Relaxed structures: Co2PtCu4Al3

In Co2PtCu4Al3, every Co atom was replaced by Ni, Ru or Ag. Each began in the structure of Co2PtCu4Al3, and the atoms and the lattice relaxed within its symmetry.

Co2PtCu4Al3 (P3m1), spin-polarized, relaxed in PBEsol (VASP):
{"group": "P3m1", "cell": {"a": 4.016, "c": 9.792}, "sites": [["Al", "1a", 0, 0, 0.306], ["Al", "1b", "1/3", "2/3", 0.6844], ["Al", "1c", "2/3", "1/3", 0.1529], ["Co", "1b", "1/3", "2/3", 0.9716], ["Co", "1c", "2/3", "1/3", 0.6575], ["Cu", "1a", 0, 0, 0.0598], ["Cu", "1a", 0, 0, 0.5437], ["Cu", "1c", "2/3", "1/3", 0.4153], ["Cu", "1c", "2/3", "1/3", 0.9087], ["Pt", "1a", 0, 0, 0.8]]}

Co2PtCu4Al3 (P3m1), spin-polarized, relaxed in BEEF-vdW (VASP) (doubtful):
{"group": "P3m1", "cell": {"a": 4.097, "c": 10.04}, "sites": [["Al", "1a", 0, 0, 0.3027], ["Al", "1b", "1/3", "2/3", 0.7044], ["Al", "1c", "2/3", "1/3", 0.1519], ["Co", "1b", "1/3", "2/3", 0.9739], ["Co", "1c", "2/3", "1/3", 0.6505], ["Cu", "1a", 0, 0, 0.0608], ["Cu", "1a", 0, 0, 0.5412], ["Cu", "1c", "2/3", "1/3", 0.4078], ["Cu", "1c", "2/3", "1/3", 0.9082], ["Pt", "1a", 0, 0, 0.7984]]}

Ni2PtCu4Al3 (P3m1), relaxed in PBEsol (VASP):
{"group": "P3m1", "cell": {"a": 4.012, "c": 9.85}, "sites": [["Al", "1a", 0, 0, 0.3051], ["Al", "1b", "1/3", "2/3", 0.6909], ["Al", "1c", "2/3", "1/3", 0.1511], ["Cu", "1a", 0, 0, 0.0592], ["Cu", "1a", 0, 0, 0.5427], ["Cu", "1c", "2/3", "1/3", 0.4114], ["Cu", "1c", "2/3", "1/3", 0.9085], ["Ni", "1b", "1/3", "2/3", 0.9754], ["Ni", "1c", "2/3", "1/3", 0.656], ["Pt", "1a", 0, 0, 0.7996]]}

Ni2PtCu4Al3 (P3m1), relaxed in BEEF-vdW (VASP):
{"group": "P3m1", "cell": {"a": 4.088, "c": 10.054}, "sites": [["Al", "1a", 0, 0, 0.3027], ["Al", "1b", "1/3", "2/3", 0.6995], ["Al", "1c", "2/3", "1/3", 0.1507], ["Cu", "1a", 0, 0, 0.06], ["Cu", "1a", 0, 0, 0.5409], ["Cu", "1c", "2/3", "1/3", 0.4073], ["Cu", "1c", "2/3", "1/3", 0.9084], ["Ni", "1b", "1/3", "2/3", 0.978], ["Ni", "1c", "2/3", "1/3", 0.6541], ["Pt", "1a", 0, 0, 0.7982]]}

Ru2PtCu4Al3 (P3m1), relaxed in PBEsol (VASP):
{"group": "P3m1", "cell": {"a": 4.12, "c": 9.953}, "sites": [["Al", "1a", 0, 0, 0.3032], ["Al", "1b", "1/3", "2/3", 0.7162], ["Al", "1c", "2/3", "1/3", 0.1468], ["Cu", "1a", 0, 0, 0.0663], ["Cu", "1a", 0, 0, 0.5385], ["Cu", "1c", "2/3", "1/3", 0.4], ["Cu", "1c", "2/3", "1/3", 0.9026], ["Pt", "1a", 0, 0, 0.8029], ["Ru", "1b", "1/3", "2/3", 0.981], ["Ru", "1c", "2/3", "1/3", 0.6426]]}

Ru2PtCu4Al3 (P3m1), relaxed in BEEF-vdW (VASP):
{"group": "P3m1", "cell": {"a": 4.188, "c": 10.152}, "sites": [["Al", "1a", 0, 0, 0.3007], ["Al", "1b", "1/3", "2/3", 0.7219], ["Al", "1c", "2/3", "1/3", 0.146], ["Cu", "1a", 0, 0, 0.0667], ["Cu", "1a", 0, 0, 0.5362], ["Cu", "1c", "2/3", "1/3", 0.3974], ["Cu", "1c", "2/3", "1/3", 0.9026], ["Pt", "1a", 0, 0, 0.8017], ["Ru", "1b", "1/3", "2/3", 0.9845], ["Ru", "1c", "2/3", "1/3", 0.6424]]}

Ag2PtCu4Al3 (P3m1), unstable to distortion according to a learned potential, relaxed in PBEsol (VASP):
{"group": "P3m1", "cell": {"a": 4.205, "c": 10.147}, "sites": [["Ag", "1b", "1/3", "2/3", 0.9959], ["Ag", "1c", "2/3", "1/3", 0.6379], ["Al", "1a", 0, 0, 0.3006], ["Al", "1b", "1/3", "2/3", 0.7308], ["Al", "1c", "2/3", "1/3", 0.1497], ["Cu", "1a", 0, 0, 0.0624], ["Cu", "1a", 0, 0, 0.5344], ["Cu", "1c", "2/3", "1/3", 0.3899], ["Cu", "1c", "2/3", "1/3", 0.9032], ["Pt", "1a", 0, 0, 0.7952]]}

Ag2PtCu4Al3 (P3m1), unstable to distortion according to a learned potential, relaxed in BEEF-vdW (VASP):
{"group": "P3m1", "cell": {"a": 4.3, "c": 10.401}, "sites": [["Ag", "1b", "1/3", "2/3", 0.0026], ["Ag", "1c", "2/3", "1/3", 0.6364], ["Al", "1a", 0, 0, 0.2971], ["Al", "1b", "1/3", "2/3", 0.7414], ["Al", "1c", "2/3", "1/3", 0.1493], ["Cu", "1a", 0, 0, 0.0629], ["Cu", "1a", 0, 0, 0.5297], ["Cu", "1c", "2/3", "1/3", 0.3855], ["Cu", "1c", "2/3", "1/3", 0.9035], ["Pt", "1a", 0, 0, 0.7916]]}

Ru2PtCu4Al3 (P3m1), held on the lattice of Co2PtCu4Al3, relaxed in r2SCAN (VASP):
{"group": "P3m1", "cell": {"a": 4.062, "c": 10.004}, "sites": [["Al", "1a", 0, 0, 0.302], ["Al", "1b", "1/3", "2/3", 0.7196], ["Al", "1c", "2/3", "1/3", 0.1479], ["Cu", "1a", 0, 0, 0.0689], ["Cu", "1a", 0, 0, 0.5347], ["Cu", "1c", "2/3", "1/3", 0.398], ["Cu", "1c", "2/3", "1/3", 0.9032], ["Pt", "1a", 0, 0, 0.8027], ["Ru", "1b", "1/3", "2/3", 0.984], ["Ru", "1c", "2/3", "1/3", 0.6391]]}

Ru2PtCu4Al3 (P3m1), held on the lattice of Co2PtCu4Al3, relaxed in PBEsol (VASP):
{"group": "P3m1", "cell": {"a": 4.016, "c": 9.792}, "sites": [["Al", "1a", 0, 0, 0.303], ["Al", "1b", "1/3", "2/3", 0.7136], ["Al", "1c", "2/3", "1/3", 0.149], ["Cu", "1a", 0, 0, 0.0688], ["Cu", "1a", 0, 0, 0.536], ["Cu", "1c", "2/3", "1/3", 0.3984], ["Cu", "1c", "2/3", "1/3", 0.9034], ["Pt", "1a", 0, 0, 0.8037], ["Ru", "1b", "1/3", "2/3", 0.9842], ["Ru", "1c", "2/3", "1/3", 0.64]]}

Ru2PtCu4Al3 (P3m1), held on the lattice of Co2PtCu4Al3, relaxed in BEEF-vdW (VASP):
{"group": "P3m1", "cell": {"a": 4.097, "c": 10.04}, "sites": [["Al", "1a", 0, 0, 0.3009], ["Al", "1b", "1/3", "2/3", 0.7194], ["Al", "1c", "2/3", "1/3", 0.1479], ["Cu", "1a", 0, 0, 0.0687], ["Cu", "1a", 0, 0, 0.5343], ["Cu", "1c", "2/3", "1/3", 0.3966], ["Cu", "1c", "2/3", "1/3", 0.9031], ["Pt", "1a", 0, 0, 0.8026], ["Ru", "1b", "1/3", "2/3", 0.9864], ["Ru", "1c", "2/3", "1/3", 0.6402]]}
